Relaxed structures: Cd2STe

A uniaxial stress strained Cd2STe along [100]. Positive strain is tensile. Indices refer to the conventional cell of the ordered crystal (P-4m2). On the cubic axes of the simpler crystal in which S and Te aren't told apart, [100] is of the type <110>. The atoms and the rest of the lattice relaxed, so that the only stress is the imposed one.

Cd2STe (P-4m2), +1.2% uniaxial strain along [100], relaxed in r2SCAN (VASP):
{"group": "Pmm2", "cell": {"a": 4.414, "b": 4.465, "c": 6.12}, "sites": [["Cd", "1b", 0, 0.5, 0.2789], ["Cd", "1c", 0.5, 0, 0.7187], ["S", "1d", 0.5, 0.5, 0.5012], ["Te", "1a", 0, 0, 0.0012]]}

Cd2STe (P-4m2), +1.2% uniaxial strain along [100], relaxed in PBEsol (Quantum ESPRESSO):
{"group": "Pmm2", "cell": {"a": 4.365, "b": 4.416, "c": 6.072}, "sites": [["Cd", "1b", 0, 0.5, 0.2794], ["Cd", "1c", 0.5, 0, 0.7182], ["S", "1d", 0.5, 0.5, 0.5012], ["Te", "1a", 0, 0, 0.0012]]}

Cd2STe (P-4m2), +1.2% uniaxial strain along [100], relaxed in LDA (VASP):
{"group": "Pmm2", "cell": {"a": 4.324, "b": 4.375, "c": 6.01}, "sites": [["Cd", "1b", 0, 0.5, 0.279], ["Cd", "1c", 0.5, 0, 0.7185], ["S", "1d", 0.5, 0.5, 0.5013], ["Te", "1a", 0, 0, 0.0012]]}

Cd2STe (P-4m2), +2.4% uniaxial strain along [100], relaxed in r2SCAN (VASP):
{"group": "Pmm2", "cell": {"a": 4.417, "b": 4.518, "c": 6.062}, "sites": [["Cd", "1b", 0, 0.5, 0.2781], ["Cd", "1c", 0.5, 0, 0.7171], ["S", "1d", 0.5, 0.5, 0.5024], ["Te", "1a", 0, 0, 0.0024]]}

Cd2STe (P-4m2), +2.4% uniaxial strain along [100], relaxed in PBEsol (Quantum ESPRESSO):
{"group": "Pmm2", "cell": {"a": 4.367, "b": 4.469, "c": 6.016}, "sites": [["Cd", "1b", 0, 0.5, 0.2785], ["Cd", "1c", 0.5, 0, 0.7166], ["S", "1d", 0.5, 0.5, 0.5024], ["Te", "1a", 0, 0, 0.0025]]}

Cd2STe (P-4m2), +2.4% uniaxial strain along [100], relaxed in LDA (VASP):
{"group": "Pmm2", "cell": {"a": 4.326, "b": 4.427, "c": 5.953}, "sites": [["Cd", "1b", 0, 0.5, 0.2781], ["Cd", "1c", 0.5, 0, 0.7169], ["S", "1d", 0.5, 0.5, 0.5025], ["Te", "1a", 0, 0, 0.0025]]}

Cd2STe (P-4m2), +3.6% uniaxial strain along [100], relaxed in r2SCAN (VASP):
{"group": "Pmm2", "cell": {"a": 4.42, "b": 4.571, "c": 6.002}, "sites": [["Cd", "1b", 0, 0.5, 0.2774], ["Cd", "1c", 0.5, 0, 0.7155], ["S", "1d", 0.5, 0.5, 0.5036], ["Te", "1a", 0, 0, 0.0036]]}

Cd2STe (P-4m2), +3.6% uniaxial strain along [100], relaxed in PBEsol (Quantum ESPRESSO):
{"group": "Pmm2", "cell": {"a": 4.369, "b": 4.521, "c": 5.958}, "sites": [["Cd", "1b", 0, 0.5, 0.2777], ["Cd", "1c", 0.5, 0, 0.715], ["S", "1d", 0.5, 0.5, 0.5036], ["Te", "1a", 0, 0, 0.0037]]}

Cd2STe (P-4m2), +3.6% uniaxial strain along [100], relaxed in LDA (VASP):
{"group": "Pmm2", "cell": {"a": 4.328, "b": 4.478, "c": 5.894}, "sites": [["Cd", "1b", 0, 0.5, 0.2772], ["Cd", "1c", 0.5, 0, 0.7153], ["S", "1d", 0.5, 0.5, 0.5038], ["Te", "1a", 0, 0, 0.0037]]}

Cd2STe (P-4m2), +3.6% uniaxial strain along [100], other dimensions held, relaxed in r2SCAN (VASP):
{"group": "Pmm2", "cell": {"a": 4.413, "b": 4.571, "c": 6.177}, "sites": [["Cd", "1b", 0, 0.5, 0.2761], ["Cd", "1c", 0.5, 0, 0.7172], ["S", "1d", 0.5, 0.5, 0.5032], ["Te", "1a", 0, 0, 0.0034]]}

Cd2STe (P-4m2), +3.6% uniaxial strain along [100], other dimensions held, relaxed in PBEsol (Quantum ESPRESSO):
{"group": "Pmm2", "cell": {"a": 4.364, "b": 4.521, "c": 6.127}, "sites": [["Cd", "1b", 0, 0.5, 0.2766], ["Cd", "1c", 0.5, 0, 0.7167], ["S", "1d", 0.5, 0.5, 0.5032], ["Te", "1a", 0, 0, 0.0035]]}

Cd2STe (P-4m2), +3.6% uniaxial strain along [100], other dimensions held, relaxed in LDA (VASP):
{"group": "Pmm2", "cell": {"a": 4.323, "b": 4.478, "c": 6.065}, "sites": [["Cd", "1b", 0, 0.5, 0.2762], ["Cd", "1c", 0.5, 0, 0.7168], ["S", "1d", 0.5, 0.5, 0.5033], ["Te", "1a", 0, 0, 0.0036]]}
